Relaxed structures: MgScGe2

In MgScGe2, every Ge atom was replaced by Si, Ga or Sn. Each began in the structure of MgScGe2, and the atoms and the lattice relaxed within its symmetry.

MgScGe2 (P4/mmm), relaxed in PBEsol (our DFT code):
{"group": "P4/mmm", "cell": {"a": 4.324, "c": 3.862}, "sites": [["Ge", "2e", 0, 0.5, 0.5], ["Mg", "1c", 0.5, 0.5, 0], ["Sc", "1a", 0, 0, 0]]}

MgScGe2 (P4/mmm), relaxed in LDA (GPAW):
{"group": "P4/mmm", "cell": {"a": 4.267, "c": 3.829}, "sites": [["Ge", "2e", 0, 0.5, 0.5], ["Mg", "1c", 0.5, 0.5, 0], ["Sc", "1a", 0, 0, 0]]}

MgScGe2 (P4/mmm), relaxed in MS-B86bl (VASP):
{"group": "P4/mmm", "cell": {"a": 4.359, "c": 3.901}, "sites": [["Ge", "2e", 0, 0.5, 0.5], ["Mg", "1c", 0.5, 0.5, 0], ["Sc", "1a", 0, 0, 0]]}

MgScGe2 (P4/mmm), relaxed in r2SCAN+D3(BJ)-ATM (our DFT code):
{"group": "P4/mmm", "cell": {"a": 4.329, "c": 3.87}, "sites": [["Ge", "2e", 0, 0.5, 0.5], ["Mg", "1c", 0.5, 0.5, 0], ["Sc", "1a", 0, 0, 0]]}

MgScGe2 (P4/mmm), relaxed in HSE06 (our DFT code):
{"group": "P4/mmm", "cell": {"a": 4.365, "c": 3.885}, "sites": [["Ge", "2e", 0, 0.5, 0.5], ["Mg", "1c", 0.5, 0.5, 0], ["Sc", "1a", 0, 0, 0]]}

MgScGe2 (P4/mmm), relaxed in HISS (our DFT code):
{"group": "P4/mmm", "cell": {"a": 4.353, "c": 3.875}, "sites": [["Ge", "2e", 0, 0.5, 0.5], ["Mg", "1c", 0.5, 0.5, 0], ["Sc", "1a", 0, 0, 0]]}

MgScGe2 (P4/mmm), relaxed in AM05 (SIESTA):
{"group": "P4/mmm", "cell": {"a": 4.349, "c": 3.872}, "sites": [["Ge", "2e", 0, 0.5, 0.5], ["Mg", "1c", 0.5, 0.5, 0], ["Sc", "1a", 0, 0, 0]]}

MgScSi2 (P4/mmm), unstable to distortion according to a learned potential, relaxed in PBEsol (our DFT code):
{"group": "P4/mmm", "cell": {"a": 4.14, "c": 3.885}, "sites": [["Mg", "1c", 0.5, 0.5, 0], ["Sc", "1a", 0, 0, 0], ["Si", "2e", 0, 0.5, 0.5]]}

MgScSi2 (P4/mmm), unstable to distortion according to a learned potential, relaxed in LDA (GPAW):
{"group": "P4/mmm", "cell": {"a": 4.098, "c": 3.854}, "sites": [["Mg", "1c", 0.5, 0.5, 0], ["Sc", "1a", 0, 0, 0], ["Si", "2e", 0, 0.5, 0.5]]}

MgScSi2 (P4/mmm), unstable to distortion according to a learned potential, relaxed in MS-B86bl (VASP):
{"group": "P4/mmm", "cell": {"a": 4.209, "c": 3.927}, "sites": [["Mg", "1c", 0.5, 0.5, 0], ["Sc", "1a", 0, 0, 0], ["Si", "2e", 0, 0.5, 0.5]]}

MgScSi2 (P4/mmm), unstable to distortion according to a learned potential, relaxed in r2SCAN+D3(BJ)-ATM (our DFT code):
{"group": "P4/mmm", "cell": {"a": 4.145, "c": 3.898}, "sites": [["Mg", "1c", 0.5, 0.5, 0], ["Sc", "1a", 0, 0, 0], ["Si", "2e", 0, 0.5, 0.5]]}

MgScSi2 (P4/mmm), unstable to distortion according to a learned potential, relaxed in HSE06 (our DFT code):
{"group": "P4/mmm", "cell": {"a": 4.171, "c": 3.897}, "sites": [["Mg", "1c", 0.5, 0.5, 0], ["Sc", "1a", 0, 0, 0], ["Si", "2e", 0, 0.5, 0.5]]}

MgScSi2 (P4/mmm), unstable to distortion according to a learned potential, relaxed in HISS (our DFT code):
{"group": "P4/mmm", "cell": {"a": 4.155, "c": 3.895}, "sites": [["Mg", "1c", 0.5, 0.5, 0], ["Sc", "1a", 0, 0, 0], ["Si", "2e", 0, 0.5, 0.5]]}

MgScSi2 (P4/mmm), unstable to distortion according to a learned potential, relaxed in AM05 (SIESTA):
{"group": "P4/mmm", "cell": {"a": 4.145, "c": 3.897}, "sites": [["Mg", "1c", 0.5, 0.5, 0], ["Sc", "1a", 0, 0, 0], ["Si", "2e", 0, 0.5, 0.5]]}

MgScGa2 (P4/mmm), relaxed in PBEsol (our DFT code):
{"group": "P4/mmm", "cell": {"a": 4.194, "c": 4.006}, "sites": [["Ga", "2e", 0, 0.5, 0.5], ["Mg", "1c", 0.5, 0.5, 0], ["Sc", "1a", 0, 0, 0]]}

MgScGa2 (P4/mmm), relaxed in LDA (GPAW):
{"group": "P4/mmm", "cell": {"a": 4.144, "c": 3.964}, "sites": [["Ga", "2e", 0, 0.5, 0.5], ["Mg", "1c", 0.5, 0.5, 0], ["Sc", "1a", 0, 0, 0]]}

MgScGa2 (P4/mmm), relaxed in MS-B86bl (VASP):
{"group": "P4/mmm", "cell": {"a": 4.295, "c": 4.019}, "sites": [["Ga", "2e", 0, 0.5, 0.5], ["Mg", "1c", 0.5, 0.5, 0], ["Sc", "1a", 0, 0, 0]]}

MgScGa2 (P4/mmm), relaxed in r2SCAN+D3(BJ)-ATM (our DFT code):
{"group": "P4/mmm", "cell": {"a": 4.195, "c": 4.017}, "sites": [["Ga", "2e", 0, 0.5, 0.5], ["Mg", "1c", 0.5, 0.5, 0], ["Sc", "1a", 0, 0, 0]]}

MgScGa2 (P4/mmm), relaxed in HSE06 (our DFT code):
{"group": "P4/mmm", "cell": {"a": 4.219, "c": 4.069}, "sites": [["Ga", "2e", 0, 0.5, 0.5], ["Mg", "1c", 0.5, 0.5, 0], ["Sc", "1a", 0, 0, 0]]}

MgScGa2 (P4/mmm), relaxed in HISS (our DFT code):
{"group": "P4/mmm", "cell": {"a": 4.202, "c": 4.059}, "sites": [["Ga", "2e", 0, 0.5, 0.5], ["Mg", "1c", 0.5, 0.5, 0], ["Sc", "1a", 0, 0, 0]]}

MgScGa2 (P4/mmm), relaxed in AM05 (SIESTA):
{"group": "P4/mmm", "cell": {"a": 4.209, "c": 4.022}, "sites": [["Ga", "2e", 0, 0.5, 0.5], ["Mg", "1c", 0.5, 0.5, 0], ["Sc", "1a", 0, 0, 0]]}

MgScSn2 (P4/mmm), relaxed in PBEsol (our DFT code):
{"group": "P4/mmm", "cell": {"a": 4.615, "c": 4.163}, "sites": [["Mg", "1c", 0.5, 0.5, 0], ["Sc", "1a", 0, 0, 0], ["Sn", "2e", 0, 0.5, 0.5]]}

MgScSn2 (P4/mmm), relaxed in LDA (GPAW):
{"group": "P4/mmm", "cell": {"a": 4.556, "c": 4.115}, "sites": [["Mg", "1c", 0.5, 0.5, 0], ["Sc", "1a", 0, 0, 0], ["Sn", "2e", 0, 0.5, 0.5]]}

MgScSn2 (P4/mmm), relaxed in MS-B86bl (VASP):
{"group": "P4/mmm", "cell": {"a": 4.673, "c": 4.203}, "sites": [["Mg", "1c", 0.5, 0.5, 0], ["Sc", "1a", 0, 0, 0], ["Sn", "2e", 0, 0.5, 0.5]]}

MgScSn2 (P4/mmm), relaxed in r2SCAN+D3(BJ)-ATM (our DFT code):
{"group": "P4/mmm", "cell": {"a": 4.616, "c": 4.193}, "sites": [["Mg", "1c", 0.5, 0.5, 0], ["Sc", "1a", 0, 0, 0], ["Sn", "2e", 0, 0.5, 0.5]]}

MgScSn2 (P4/mmm), relaxed in HSE06 (our DFT code):
{"group": "P4/mmm", "cell": {"a": 4.649, "c": 4.2}, "sites": [["Mg", "1c", 0.5, 0.5, 0], ["Sc", "1a", 0, 0, 0], ["Sn", "2e", 0, 0.5, 0.5]]}

MgScSn2 (P4/mmm), relaxed in HISS (our DFT code):
{"group": "P4/mmm", "cell": {"a": 4.639, "c": 4.192}, "sites": [["Mg", "1c", 0.5, 0.5, 0], ["Sc", "1a", 0, 0, 0], ["Sn", "2e", 0, 0.5, 0.5]]}

MgScSn2 (P4/mmm), relaxed in AM05 (SIESTA):
{"group": "P4/mmm", "cell": {"a": 4.632, "c": 4.178}, "sites": [["Mg", "1c", 0.5, 0.5, 0], ["Sc", "1a", 0, 0, 0], ["Sn", "2e", 0, 0.5, 0.5]]}

MgScSi2 (P4/mmm), held on the lattice of MgScGe2, relaxed in r2SCAN (our DFT code):
{"group": "P4/mmm", "cell": {"a": 4.362, "c": 3.876}, "sites": [["Mg", "1c", 0.5, 0.5, 0], ["Sc", "1a", 0, 0, 0], ["Si", "2e", 0, 0.5, 0.5]]}

MgScSi2 (P4/mmm), held on the lattice of MgScGe2, relaxed in PBEsol (our DFT code):
{"group": "P4/mmm", "cell": {"a": 4.324, "c": 3.862}, "sites": [["Mg", "1c", 0.5, 0.5, 0], ["Sc", "1a", 0, 0, 0], ["Si", "2e", 0, 0.5, 0.5]]}

MgScSi2 (P4/mmm), held on the lattice of MgScGe2, relaxed in LDA (GPAW):
{"group": "P4/mmm", "cell": {"a": 4.267, "c": 3.829}, "sites": [["Mg", "1c", 0.5, 0.5, 0], ["Sc", "1a", 0, 0, 0], ["Si", "2e", 0, 0.5, 0.5]]}

MgScSi2 (P4/mmm), held on the lattice of MgScGe2, relaxed in MS-B86bl (VASP):
{"group": "P4/mmm", "cell": {"a": 4.359, "c": 3.901}, "sites": [["Mg", "1c", 0.5, 0.5, 0], ["Sc", "1a", 0, 0, 0], ["Si", "2e", 0, 0.5, 0.5]]}

MgScSi2 (P4/mmm), held on the lattice of MgScGe2, relaxed in r2SCAN+D3(BJ)-ATM (our DFT code):
{"group": "P4/mmm", "cell": {"a": 4.329, "c": 3.87}, "sites": [["Mg", "1c", 0.5, 0.5, 0], ["Sc", "1a", 0, 0, 0], ["Si", "2e", 0, 0.5, 0.5]]}

MgScSi2 (P4/mmm), held on the lattice of MgScGe2, relaxed in HSE06 (our DFT code):
{"group": "P4/mmm", "cell": {"a": 4.365, "c": 3.885}, "sites": [["Mg", "1c", 0.5, 0.5, 0], ["Sc", "1a", 0, 0, 0], ["Si", "2e", 0, 0.5, 0.5]]}

MgScSi2 (P4/mmm), held on the lattice of MgScGe2, relaxed in HISS (our DFT code):
{"group": "P4/mmm", "cell": {"a": 4.353, "c": 3.875}, "sites": [["Mg", "1c", 0.5, 0.5, 0], ["Sc", "1a", 0, 0, 0], ["Si", "2e", 0, 0.5, 0.5]]}

MgScSi2 (P4/mmm), held on the lattice of MgScGe2, relaxed in AM05 (SIESTA):
{"group": "P4/mmm", "cell": {"a": 4.348, "c": 3.872}, "sites": [["Mg", "1c", 0.5, 0.5, 0], ["Sc", "1a", 0, 0, 0], ["Si", "2e", 0, 0.5, 0.5]]}
